Relaxed structures: Si4Ge3Sn

In Si4Ge3Sn, every Si atom was replaced by V, Nb or Pb. Each began in the structure of Si4Ge3Sn, and the atoms and the lattice relaxed within its symmetry.

Si4Ge3Sn (Pm), relaxed in r2SCAN (our DFT code):
{"group": "Pm", "cell": {"a": 6.587, "b": 3.984, "c": 6.927, "beta": 90.03}, "sites": [["Ge", "1a", 0.9339, 0, 0.1566], ["Ge", "1b", 0.0436, 0.5, 0.3352], ["Ge", "1b", 0.9363, 0.5, 0.6772], ["Si", "1a", 0.0726, 0, 0.833], ["Si", "1a", 0.4374, 0, 0.8322], ["Si", "1a", 0.5696, 0, 0.1447], ["Si", "1b", 0.5661, 0.5, 0.6864], ["Sn", "1b", 0.4405, 0.5, 0.3346]]}

Si4Ge3Sn (Pm), relaxed in PBEsol (our DFT code):
{"group": "Pm", "cell": {"a": 6.57, "b": 3.976, "c": 6.918, "beta": 90.02}, "sites": [["Ge", "1a", 0.9344, 0, 0.1561], ["Ge", "1b", 0.0431, 0.5, 0.3358], ["Ge", "1b", 0.9362, 0.5, 0.6778], ["Si", "1a", 0.0729, 0, 0.8328], ["Si", "1a", 0.437, 0, 0.8317], ["Si", "1a", 0.5695, 0, 0.144], ["Si", "1b", 0.566, 0.5, 0.6869], ["Sn", "1b", 0.4409, 0.5, 0.335]]}

Si4Ge3Sn (Pm), relaxed in LDA (VASP):
{"group": "Pm", "cell": {"a": 6.55, "b": 3.963, "c": 6.898, "beta": 90.02}, "sites": [["Ge", "1a", 0.9345, 0, 0.156], ["Ge", "1b", 0.0431, 0.5, 0.3359], ["Ge", "1b", 0.9362, 0.5, 0.6778], ["Si", "1a", 0.0733, 0, 0.8328], ["Si", "1a", 0.437, 0, 0.8316], ["Si", "1a", 0.5694, 0, 0.1435], ["Si", "1b", 0.5659, 0.5, 0.6872], ["Sn", "1b", 0.4405, 0.5, 0.3351]]}

Si4Ge3Sn (Pm), relaxed in r2SCAN+SOC (our DFT code):
{"group": "Pm", "cell": {"a": 6.587, "b": 3.984, "c": 6.926, "beta": 90.03}, "sites": [["Ge", "1a", 0.9339, 0, 0.1566], ["Ge", "1b", 0.0436, 0.5, 0.3352], ["Ge", "1b", 0.9363, 0.5, 0.6772], ["Si", "1a", 0.0726, 0, 0.833], ["Si", "1a", 0.4374, 0, 0.8322], ["Si", "1a", 0.5695, 0, 0.1448], ["Si", "1b", 0.5661, 0.5, 0.6864], ["Sn", "1b", 0.4406, 0.5, 0.3346]]}

Si4Ge3Sn (Pm), relaxed in HSE06 (our DFT code):
{"group": "Pm", "cell": {"a": 6.583, "b": 3.986, "c": 6.928, "beta": 90.02}, "sites": [["Ge", "1a", 0.9341, 0, 0.1565], ["Ge", "1b", 0.0436, 0.5, 0.3352], ["Ge", "1b", 0.9364, 0.5, 0.6774], ["Si", "1a", 0.0727, 0, 0.833], ["Si", "1a", 0.4375, 0, 0.8322], ["Si", "1a", 0.5691, 0, 0.1449], ["Si", "1b", 0.5657, 0.5, 0.6863], ["Sn", "1b", 0.4409, 0.5, 0.3345]]}

Si4Ge3Sn (Pm), relaxed in HSEsol+SOC (our DFT code):
{"group": "Pm", "cell": {"a": 6.54, "b": 3.958, "c": 6.879, "beta": 90.02}, "sites": [["Ge", "1a", 0.9344, 0, 0.1569], ["Ge", "1b", 0.0436, 0.5, 0.3353], ["Ge", "1b", 0.9365, 0.5, 0.677], ["Si", "1a", 0.0723, 0, 0.8329], ["Si", "1a", 0.4374, 0, 0.8319], ["Si", "1a", 0.5694, 0, 0.1453], ["Si", "1b", 0.5662, 0.5, 0.6859], ["Sn", "1b", 0.4403, 0.5, 0.3347]]}

Nb4Ge3Sn (Pm), unstable to distortion according to a learned potential, relaxed in PBEsol (our DFT code):
{"group": "Pm", "cell": {"a": 7.191, "b": 2.833, "c": 7.435, "beta": 99.0}, "sites": [["Ge", "1a", 0.6392, 0, 0.8129], ["Ge", "1b", 0.3463, 0.5, 0.0486], ["Ge", "1b", 0.9106, 0.5, 0.207], ["Nb", "1a", 0.0144, 0, 0.9201], ["Nb", "1a", 0.2442, 0, 0.3251], ["Nb", "1a", 0.9427, 0, 0.5382], ["Nb", "1b", 0.3121, 0.5, 0.7033], ["Sn", "1b", 0.5905, 0.5, 0.4448]]}

Nb4Ge3Sn (Pm), unstable to distortion according to a learned potential, relaxed in LDA (VASP):
{"group": "Pm", "cell": {"a": 7.167, "b": 2.827, "c": 7.418, "beta": 98.82}, "sites": [["Ge", "1a", 0.6385, 0, 0.8128], ["Ge", "1b", 0.3446, 0.5, 0.0475], ["Ge", "1b", 0.9122, 0.5, 0.2082], ["Nb", "1a", 0.0125, 0, 0.9197], ["Nb", "1a", 0.2457, 0, 0.3255], ["Nb", "1a", 0.9429, 0, 0.5393], ["Nb", "1b", 0.3121, 0.5, 0.7028], ["Sn", "1b", 0.5914, 0.5, 0.4442]]}

Nb4Ge3Sn (Pm), unstable to distortion according to a learned potential, relaxed in r2SCAN+SOC (our DFT code):
{"group": "Pm", "cell": {"a": 7.222, "b": 2.875, "c": 7.523, "beta": 95.45}, "sites": [["Ge", "1a", 0.6294, 0, 0.8023], ["Ge", "1b", 0.3199, 0.5, 0.0413], ["Ge", "1b", 0.9377, 0.5, 0.2201], ["Nb", "1a", 0.2609, 0, 0.3326], ["Nb", "1a", 0.9445, 0, 0.5491], ["Nb", "1a", 0.9947, 0, 0.9173], ["Nb", "1b", 0.3107, 0.5, 0.7009], ["Sn", "1b", 0.6022, 0.5, 0.4364]]}

Nb4Ge3Sn (Pm), unstable to distortion according to a learned potential, relaxed in HSE06 (our DFT code):
{"group": "Pm", "cell": {"a": 7.218, "b": 2.865, "c": 7.472, "beta": 96.3}, "sites": [["Ge", "1a", 0.6301, 0, 0.8065], ["Ge", "1b", 0.3253, 0.5, 0.0443], ["Ge", "1b", 0.9341, 0.5, 0.216], ["Nb", "1a", 0.2581, 0, 0.333], ["Nb", "1a", 0.9417, 0, 0.5427], ["Nb", "1a", 0.9998, 0, 0.9149], ["Nb", "1b", 0.3121, 0.5, 0.7034], ["Sn", "1b", 0.5988, 0.5, 0.4394]]}

Nb4Ge3Sn (Pm), unstable to distortion according to a learned potential, relaxed in HSEsol+SOC (our DFT code):
{"group": "Pm", "cell": {"a": 7.162, "b": 2.842, "c": 7.408, "beta": 97.03}, "sites": [["Ge", "1a", 0.6324, 0, 0.8081], ["Ge", "1b", 0.3311, 0.5, 0.0452], ["Ge", "1b", 0.9278, 0.5, 0.2143], ["Nb", "1a", 0.0044, 0, 0.9169], ["Nb", "1a", 0.2544, 0, 0.3308], ["Nb", "1a", 0.9408, 0, 0.5415], ["Nb", "1b", 0.3127, 0.5, 0.7032], ["Sn", "1b", 0.5963, 0.5, 0.4401]]}
